Computed properties of NiGa2Al (Cmcm)

The starting structure is a calculated one from the Alexandria database (agm002135069).

How was it computed?
Our DFT code relaxed the cell in PBEsol, with our DFT code's soft PAW datasets, plane waves to 420 eV, Gaussian smearing of 0.1 eV. A copy was also relaxed with the machine-learned potential PET-OMat-S.

Computing times, on virtual CPUs of a shared AMD EPYC server
Method | k-points | One run
PBEsol (our DFT code) | 12×5×9 | 69 s on 1 CPU
r2SCAN (VASP) | 12×5×9 | not given
HSE06 (our DFT code) | 11×5×9 | 2.9 min on 8 CPUs
PET-OMat-S | n/a | under 1 s on 1 CPU
PBEsol+DMFT (w2dynamics) | 10×10×4 | not given
One run is the wall time to compute the 8-atom cell from scratch, at fixed geometry with those k-points, plus any analysis of its bands, orbitals and charges, which differs between methods. DMFT's k-points and times are for primitive cells, which can have fewer atoms, and one run covers its bands and all the iterations of its loop.

The properties listed below are for a state with no moment on Ni. The density of states is a broadened average over interpolated bands, and can be 20% or more from the value at the Fermi level itself.

Where are the atoms?
The crystal is orthorhombic (Cmcm). Its primitive cell in extended XYZ format, in Å:
8
Lattice="3.5286 0 -0.0615 0 7.5484 0 -1.6893 0 4.3366" pbc="T T T"
Al 1.83 5.661 3.73
Al 0.01 1.887 0.545
Ni 0.034 5.661 1.926
Ni 1.806 1.887 2.349
Ga 0.054 0.341 3.086
Ga 1.786 7.208 1.189
Ga 1.786 4.115 1.189
Ga 0.054 3.434 3.086

What does the calculation predict?
Property | PBEsol | PET-OMat-S
Formation energy (eV/atom) | −0.316 | −0.259
Volume per atom (Å³) | 14.34 | 14.92
Bulk modulus (GPa) | 115 | 96
Density of states at E_F (states/eV per atom) | 0.25 | n/a
Shear modulus (GPa) | 47 | 34
Debye temperature from elasticity (K) | 370 | 316
Highest phonon at Γ (cm⁻¹) | 291 | 284

It has no band gap in PBEsol, and the states at the Fermi level are mainly Ga p and Ni d. It has none in HSE06 either. Dynamical mean-field theory (PBEsol+DMFT in w2dynamics; U = 8.5 eV and J = 0.93 eV on Ni d) describes the paramagnet at 600 K. Such results depend on U and J. The paramagnet is a Fermi liquid. It has a mass enhancement of 1.1 and no large unscreened d moment.

What is known of its stability?
At 0 K, PBEsol finds no imaginary vibration at the zone centre.